Relaxed structures from a DFT study of Si on In's site in ZnInGaO4 (R3m); ordered model

They can include metastable forms, forms that only their symmetry keeps from distorting, and reference structures, such as a clean host or a free molecule. Many lattices were held, and may come from another functional.

A supercell with the defect (9 Ga, 8 In, 36 O, 1 Si and 9 Zn atoms, charge +1), relaxed in r2SCAN:
63
Lattice="-4.9757 -8.6182 0 -9.9514 0 0 3.3171 -3.8303 -8.603" pbc="T T T"
O -1.688 -10.481 -8.094
O -0.014 -7.654 -8.053
O -4.947 -4.836 -8.094
O -1.662 -4.8 -8.052
O 1.63 -4.802 -8.066
O -8.297 -10.534 -8.044
O -4.943 -10.515 -8.04
O -3.338 -7.67 -7.981
O -6.604 -7.638 -8.04
O -6.626 -3.826 -6.29
Ga -11.616 -10.567 -6.094
Ga -8.304 -10.54 -6.063
Ga -4.958 -10.535 -6.061
O -6.634 -9.576 -6.063
Ga -9.961 -7.657 -6.076
Ga -6.627 -7.645 -6.061
O -1.661 -6.705 -6.071
Ga -8.261 -4.769 -6.087
Ga -5.007 -4.777 -6.094
Ga -1.66 -4.798 -6.076
O -9.983 -9.592 -6.031
O -3.287 -9.595 -5.974
Ga -3.317 -7.661 -6.039
O -8.294 -6.68 -6.029
O -4.977 -6.668 -5.973
O -3.347 -3.85 -6.031
O 0.019 -3.843 -6.028
O -9.949 -7.663 -4.114
O -3.32 -7.662 -4.092
O -6.641 -7.648 -4.076
O -1.66 -4.784 -4.114
O -8.018 -4.628 -4.081
O -5.26 -4.615 -4.064
O -6.627 -2.248 -4.064
O -3.333 -1.924 -4.083
O 0.007 -1.926 -4.076
In -13.243 -9.618 -3.072
In -9.978 -9.617 -3.071
In -11.606 -6.7 -3.056
In -8.277 -6.659 -3.077
In -5 -6.658 -3.072
In -9.906 -3.837 -3.077
Si -6.629 -3.827 -3.063
In -3.367 -3.832 -3.071
In -6.635 -9.575 -2.997
O -6.641 -5.409 -2.087
O -8.007 -3.046 -2.087
O -5.258 -3.035 -2.062
O -11.605 -8.654 -2.024
O -8.317 -8.602 -1.991
O -4.954 -8.605 -1.986
O -9.916 -5.724 -2.006
O -3.346 -5.723 -2.024
O -1.658 -2.9 -1.991
Zn -6.636 -5.687 -0.086
Zn -8.245 -2.9 -0.087
Zn -11.609 -8.628 -0.033
Zn -8.297 -8.612 -0.018
Zn -4.973 -8.615 -0.002
Zn -9.938 -5.735 0
Zn -3.327 -5.737 -0.033
Zn -5.026 -2.899 -0.043
Zn -1.657 -2.876 -0.018

A supercell with the defect (25 Ga, 24 In, 100 O, 1 Si and 25 Zn atoms, charge +1), relaxed in r2SCAN:
175
Lattice="-8.2929 -4.7879 8.603 0 9.5758 8.603 -8.2929 4.7879 -8.603" pbc="T T T"
O -8.292 4.788 -6.276
Ga -9.915 3.852 -6.097
Ga -6.67 3.852 -6.097
Ga -8.292 6.662 -6.097
O -9.662 3.997 -4.073
O -6.923 3.997 -4.073
O -8.292 6.37 -4.073
In -13.259 1.921 -3.074
In -3.326 1.921 -3.074
In -9.92 1.976 -3.074
In -6.664 1.976 -3.075
In -11.542 4.784 -3.075
Si -8.292 4.788 -3.061
In -5.042 4.784 -3.075
In -9.914 7.605 -3.075
In -6.671 7.605 -3.075
In -8.292 10.523 -3.074
O -8.292 3.214 -2.081
O -9.656 5.575 -2.081
O -6.929 5.575 -2.081
O -11.566 2.898 -2.018
O -5.018 2.898 -2.018
O -8.292 8.569 -2.018
Zn -8.292 2.929 -0.066
Zn -9.902 5.718 -0.066
Zn -6.682 5.718 -0.067
Zn -9.95 0.015 -0.008
Zn -6.634 0.015 -0.009
Zn -11.606 2.875 -0.02
Zn -4.978 2.875 -0.02
Zn -13.255 5.739 -0.008
Zn -3.33 5.739 -0.009
Zn -11.597 8.611 -0.009
Zn -8.292 8.615 -0.02
Zn -4.988 8.611 -0.009
O -9.926 1.946 0.531
O -6.658 1.946 0.531
O -11.571 4.794 0.531
O -5.014 4.794 0.531
O -9.937 7.624 0.531
O -6.648 7.624 0.531
O -13.272 1.913 0.561
O -3.312 1.913 0.561
O -8.292 4.788 0.6
O -8.292 10.538 0.561
Ga -11.622 -0.953 2.522
Ga -4.962 -0.953 2.522
Ga -8.292 -0.949 2.523
O -9.962 0.01 2.502
O -6.623 0.01 2.502
Ga -13.285 1.906 2.53
Ga -9.949 1.923 2.524
Ga -6.635 1.923 2.524
Ga -3.299 1.906 2.53
O -11.625 2.864 2.506
O -8.292 2.87 2.545
O -4.959 2.864 2.506
Ga -14.93 4.775 2.522
Ga -11.602 4.786 2.524
Ga -4.982 4.786 2.524
Ga -1.655 4.775 2.522
O -13.265 5.731 2.502
O -9.953 5.747 2.545
O -6.631 5.747 2.545
O -3.32 5.731 2.502
Ga -13.261 7.657 2.523
Ga -9.945 7.656 2.524
Ga -6.639 7.656 2.524
Ga -3.324 7.657 2.523
O -11.595 8.623 2.502
O -8.292 8.637 2.506
O -4.989 8.623 2.502
Ga -11.599 10.543 2.522
Ga -4.985 10.543 2.522
Ga -8.292 10.554 2.53
O -13.31 -0.015 2.574
O -3.275 -0.015 2.574
O -14.961 2.844 2.574
O -1.624 2.844 2.574
Ga -8.292 4.788 2.556
O -9.943 11.535 2.574
O -6.642 11.535 2.574
O -11.646 -0.949 4.475
O -8.292 -0.946 4.474
O -4.938 -0.949 4.476
O -13.297 1.899 4.504
O -9.968 1.915 4.49
O -6.616 1.915 4.49
O -3.288 1.899 4.504
O -14.938 4.752 4.476
O -11.619 4.773 4.49
O -8.292 4.788 4.504
O -4.966 4.773 4.49
O -1.647 4.752 4.475
O -13.258 7.655 4.474
O -9.943 7.677 4.49
O -6.642 7.677 4.49
O -3.326 7.655 4.474
O -11.584 10.561 4.476
O -8.292 10.567 4.504
O -5.001 10.561 4.475
In -8.292 -2.87 5.535
In -14.924 8.617 5.535
In -1.66 8.617 5.535
In -9.969 0.005 5.55
In -6.616 0.005 5.55
In -11.62 2.867 5.577
In -8.292 2.868 5.562
In -4.965 2.867 5.577
In -13.273 5.728 5.55
In -9.955 5.748 5.562
In -6.629 5.748 5.562
In -3.311 5.728 5.55
In -11.597 8.632 5.55
In -8.292 8.631 5.577
In -4.988 8.632 5.55
O -9.966 -1.914 6.594
O -6.619 -1.914 6.594
O -11.669 0.939 6.617
O -8.292 0.946 6.619
O -4.915 0.939 6.617
O -13.315 3.789 6.617
O -9.959 3.826 6.625
O -6.626 3.826 6.625
O -3.27 3.789 6.617
O -14.933 6.69 6.594
O -11.619 6.709 6.619
O -8.292 6.712 6.625
O -4.965 6.709 6.619
O -1.651 6.69 6.594
O -13.259 9.589 6.594
O -9.938 9.638 6.617
O -6.647 9.638 6.617
O -3.325 9.589 6.594
Zn -9.951 -1.919 8.559
Zn -6.634 -1.919 8.559
Zn -8.292 0.945 8.595
Zn -9.954 3.829 8.598
Zn -6.631 3.829 8.597
Zn -14.93 6.706 8.559
Zn -11.62 6.71 8.595
Zn -8.292 6.707 8.597
Zn -4.964 6.71 8.595
Zn -1.654 6.706 8.559
Zn -13.272 9.578 8.559
Zn -3.313 9.578 8.559
O -8.292 -2.847 9.127
O -14.905 8.606 9.127
O -1.68 8.606 9.127
O -9.962 -0.02 9.16
O -6.623 -0.02 9.16
O -11.619 2.867 9.156
O -8.292 2.864 9.152
O -4.965 2.868 9.156
O -13.292 5.747 9.16
O -3.293 5.747 9.16
O -9.959 5.751 9.152
O -6.626 5.75 9.152
O -11.622 8.639 9.16
O -8.292 8.63 9.156
O -4.963 8.639 9.16
O -8.292 0.949 11.105
Ga -8.292 2.871 11.119
O -9.955 3.828 11.104
O -6.629 3.828 11.104
Ga -9.953 5.747 11.119
Ga -6.632 5.747 11.119
O -11.617 6.708 11.105
O -8.292 6.709 11.104
O -4.968 6.708 11.105
O -8.292 2.868 13.07
O -9.955 5.748 13.07
O -6.629 5.748 13.07
O -8.292 4.788 15.204
Zn -8.292 4.788 17.18

A supercell with the defect (9 Ga, 8 In, 36 O, 1 Si and 9 Zn atoms, charge +1), relaxed in HSE06:
63
Lattice="-4.9688 -8.6062 0 -9.9376 0 0 3.3125 -3.825 -8.6122" pbc="T T T"
O -8.284 -10.519 -8.063
O -4.938 -10.501 -8.059
O -1.681 -10.47 -8.115
O -6.595 -7.631 -8.059
O -0.01 -7.644 -8.071
O -4.94 -4.825 -8.115
O -1.658 -4.791 -8.071
O 1.633 -4.793 -8.086
O -3.329 -7.658 -7.998
O -6.614 -3.82 -6.298
Ga -11.597 -10.552 -6.119
Ga -8.292 -10.525 -6.084
Ga -4.95 -10.521 -6.083
O -9.968 -9.58 -6.051
O -6.623 -9.562 -6.075
Ga -9.945 -7.645 -6.098
Ga -6.617 -7.633 -6.083
Ga -3.31 -7.649 -6.061
O -1.655 -6.694 -6.089
Ga -8.246 -4.761 -6.11
Ga -4.999 -4.768 -6.119
Ga -1.656 -4.791 -6.098
O -3.342 -3.844 -6.051
O -3.28 -9.584 -6.001
O -8.28 -6.669 -6.049
O -4.97 -6.656 -6
O 0.023 -3.838 -6.049
O -9.931 -7.652 -4.136
O -3.314 -7.651 -4.117
O -6.628 -7.633 -4.095
O -1.655 -4.775 -4.137
O -8.006 -4.622 -4.097
O -5.248 -4.61 -4.08
O -6.616 -2.241 -4.08
O -3.329 -1.922 -4.101
O 0.013 -1.924 -4.095
In -13.221 -9.605 -3.097
In -9.962 -9.603 -3.098
In -11.587 -6.69 -3.091
In -8.262 -6.649 -3.104
In -4.991 -6.648 -3.098
In -9.889 -3.831 -3.104
Si -6.617 -3.821 -3.085
In -3.36 -3.826 -3.098
In -6.623 -9.561 -3.027
O -11.586 -8.639 -2.06
O -3.337 -5.715 -2.06
O -6.629 -5.404 -2.113
O -7.996 -3.039 -2.113
O -5.245 -3.029 -2.09
O -8.301 -8.591 -2.024
O -4.946 -8.593 -2.021
O -9.9 -5.716 -2.043
O -1.653 -2.894 -2.024
Zn -11.591 -8.615 -0.058
Zn -6.625 -5.679 -0.103
Zn -3.32 -5.729 -0.058
Zn -8.232 -2.896 -0.103
Zn -5.015 -2.894 -0.063
Zn -8.282 -8.6 -0.043
Zn -4.965 -8.603 -0.029
Zn -9.924 -5.728 -0.027
Zn -1.652 -2.871 -0.043

A supercell with the defect (9 Ga, 8 In, 36 O, 1 Si and 9 Zn atoms, charge +1), relaxed in PBEsol:
63
Lattice="-4.9748 -8.6167 0 -9.9497 0 0 3.3166 -3.8296 -8.5971" pbc="T T T"
O -8.295 -10.532 -8.06
O -4.94 -10.514 -8.057
O -1.685 -10.48 -8.109
O -0.011 -7.652 -8.069
O -6.601 -7.636 -8.057
O -4.944 -4.834 -8.11
O -1.659 -4.797 -8.069
O 1.633 -4.8 -8.082
O -3.335 -7.668 -7.996
O -6.622 -3.825 -6.307
Ga -11.612 -10.562 -6.109
Ga -8.301 -10.538 -6.078
Ga -4.955 -10.533 -6.077
O -6.631 -9.574 -6.081
Ga -9.957 -7.654 -6.092
Ga -3.314 -7.659 -6.054
Ga -6.624 -7.642 -6.076
O -1.658 -6.703 -6.089
Ga -8.258 -4.768 -6.103
Ga -5.002 -4.776 -6.109
Ga -1.657 -4.797 -6.092
O -9.979 -9.59 -6.045
O -3.285 -9.593 -5.987
O -8.291 -6.678 -6.043
O -4.975 -6.666 -5.987
O -3.344 -3.849 -6.045
O 0.022 -3.843 -6.042
O -9.944 -7.661 -4.129
O -3.317 -7.66 -4.107
O -6.637 -7.648 -4.09
O -1.657 -4.782 -4.129
O -8.016 -4.628 -4.095
O -5.252 -4.615 -4.079
O -6.624 -2.243 -4.079
O -3.329 -1.922 -4.097
O 0.008 -1.924 -4.09
In -13.238 -9.616 -3.088
In -9.974 -9.614 -3.087
In -11.601 -6.698 -3.073
In -8.273 -6.658 -3.092
In -4.996 -6.657 -3.088
In -9.903 -3.836 -3.092
Si -6.626 -3.826 -3.077
In -3.363 -3.831 -3.087
In -6.631 -9.573 -3.01
O -6.638 -5.412 -2.099
O -8.008 -3.042 -2.099
O -5.25 -3.032 -2.075
O -11.601 -8.65 -2.04
O -8.314 -8.6 -2.009
O -4.95 -8.602 -2.004
O -9.913 -5.724 -2.021
O -3.342 -5.722 -2.04
O -1.655 -2.9 -2.009
Zn -11.606 -8.625 -0.052
Zn -6.633 -5.686 -0.103
Zn -3.325 -5.735 -0.052
Zn -8.243 -2.899 -0.104
Zn -5.021 -2.897 -0.061
Zn -8.293 -8.61 -0.039
Zn -4.97 -8.613 -0.023
Zn -9.935 -5.734 -0.018
Zn -1.654 -2.874 -0.038
